Tetragonal Ir6CoSi7 from first principles

This crystal was modelled from Ru6CoSi7 (P4/mmm; itself made from RuSi by substitution) by replacing Ru by Ir.

Method
Structure relaxed by PBEsol in a DFT program. Relaxed separately: the machine-learned potential MACE-MPA-0 and r2SCAN.

Computing times, on virtual CPUs of a shared AMD EPYC server
Method | k-points | One run
PBEsol | 11×11×2 | 41 s on 1 CPU
r2SCAN | 11×11×2 | 50 s on 1 CPU
MACE-MPA-0 | n/a | under 1 s on 1 CPU
One run is the wall time to compute the 14-atom cell from scratch, at fixed geometry with those k-points, plus any analysis of its bands, orbitals and charges, which differs between methods.

A machine-learned potential finds that this structure, once disturbed, distorts and gains at least 136 meV per atom. The properties listed below are for a state with no moment on Co. The density of states is a broadened average over interpolated bands, and can be 20% or more from the value at the Fermi level itself.

Structure
data_Ir6CoSi7
_symmetry_space_group_name_H-M 'P4/mmm'
_symmetry_Int_Tables_number 123
_cell_length_a 2.811
_cell_length_b 2.811
_cell_length_c 22.521
_cell_angle_alpha 90
_cell_angle_beta 90
_cell_angle_gamma 90
loop_
_atom_site_label
_atom_site_fract_x
_atom_site_fract_y
_atom_site_fract_z
Si1 0.5 0.5 0.3525
Si2 0.5 0.5 0.2046
Si3 0.5 0.5 0.0587
Si4 0.5 0.5 0.5
Co1 0 0 0
Ir1 0 0 0.4263
Ir2 0 0 0.2792
Ir3 0 0 0.1314

Stability
At 0 K, PBEsol finds a vibration that is very soft or unstable.

Properties
Formation energy (eV/atom): PBEsol gives −0.411, MACE-MPA-0 gives −0.333, r2SCAN gives −0.295
Volume per atom (Å³): PBEsol gives 12.71, MACE-MPA-0 gives 12.92, r2SCAN gives 12.73
Density of states within 0.4 eV of E_F (states/eV per atom): PBEsol gives 0.51, r2SCAN gives 0.46
Highest phonon at Γ (cm⁻¹): PBEsol gives 448, MACE-MPA-0 gives 389, r2SCAN gives 455

It has no band gap in PBEsol.